Relaxed structures: BaMoO4

A uniaxial stress strained BaMoO4 along [100]. Positive strain is tensile. The atoms and the rest of the lattice relaxed, so that the only stress is the imposed one.

BaMoO4 (I41/a), +0.8% uniaxial strain along [100], relaxed in r2SCAN:
{"group": "C2/c", "cell": {"a": 7.942, "b": 12.73, "c": 5.593, "beta": 134.53}, "sites": [["Ba", "4e", 0, 0.125, 0.75], ["Mo", "4e", 0, 0.3753, 0.25], ["O", "8f", 0.1208, 0.2974, 0.138], ["O", "8f", 0.2308, 0.4527, 0.6019]]}

BaMoO4 (I41/a), +0.8% uniaxial strain along [100], relaxed in PBEsol:
{"group": "C2/c", "cell": {"a": 7.884, "b": 12.609, "c": 5.551, "beta": 134.54}, "sites": [["Ba", "4e", 0, 0.125, 0.75], ["Mo", "4e", 0, 0.3754, 0.25], ["O", "8f", 0.1235, 0.2967, 0.1397], ["O", "8f", 0.2319, 0.4535, 0.6059]]}

BaMoO4 (I41/a), +1.6% uniaxial strain along [100], relaxed in r2SCAN:
{"group": "C2/c", "cell": {"a": 7.941, "b": 12.704, "c": 5.57, "beta": 134.07}, "sites": [["Ba", "4e", 0, 0.1249, 0.75], ["Mo", "4e", 0, 0.3757, 0.25], ["O", "8f", 0.1208, 0.2974, 0.1375], ["O", "8f", 0.2294, 0.4528, 0.6007]]}

BaMoO4 (I41/a), +1.6% uniaxial strain along [100], relaxed in PBEsol:
{"group": "C2/c", "cell": {"a": 7.884, "b": 12.583, "c": 5.529, "beta": 134.08}, "sites": [["Ba", "4e", 0, 0.1251, 0.75], ["Mo", "4e", 0, 0.3759, 0.25], ["O", "8f", 0.1234, 0.2968, 0.1391], ["O", "8f", 0.2305, 0.4537, 0.6048]]}

BaMoO4 (I41/a), +2.4% uniaxial strain along [100], relaxed in r2SCAN:
{"group": "C2/c", "cell": {"a": 7.942, "b": 12.679, "c": 5.547, "beta": 133.61}, "sites": [["Ba", "4e", 0, 0.1249, 0.75], ["Mo", "4e", 0, 0.376, 0.25], ["O", "8f", 0.1208, 0.2973, 0.137], ["O", "8f", 0.228, 0.453, 0.5996]]}

BaMoO4 (I41/a), +2.4% uniaxial strain along [100], relaxed in PBEsol:
{"group": "C2/c", "cell": {"a": 7.885, "b": 12.557, "c": 5.506, "beta": 133.62}, "sites": [["Ba", "4e", 0, 0.1251, 0.75], ["Mo", "4e", 0, 0.3764, 0.25], ["O", "8f", 0.1233, 0.2968, 0.1385], ["O", "8f", 0.2291, 0.4539, 0.6038]]}

BaMoO4 (I41/a), +2.4% uniaxial strain along [100], other dimensions held, relaxed in r2SCAN:
{"group": "C2/c", "cell": {"a": 8.038, "b": 12.754, "c": 5.616, "beta": 134.32}, "sites": [["Ba", "4e", 0, 0.1251, 0.75], ["Mo", "4e", 0, 0.3758, 0.25], ["O", "8f", 0.1179, 0.298, 0.1357], ["O", "8f", 0.2291, 0.4527, 0.599]]}

BaMoO4 (I41/a), +2.4% uniaxial strain along [100], other dimensions held, relaxed in PBEsol:
{"group": "C2/c", "cell": {"a": 7.979, "b": 12.634, "c": 5.575, "beta": 134.32}, "sites": [["Ba", "4e", 0, 0.1252, 0.75], ["Mo", "4e", 0, 0.3759, 0.25], ["O", "8f", 0.1204, 0.2973, 0.137], ["O", "8f", 0.2302, 0.4535, 0.603]]}
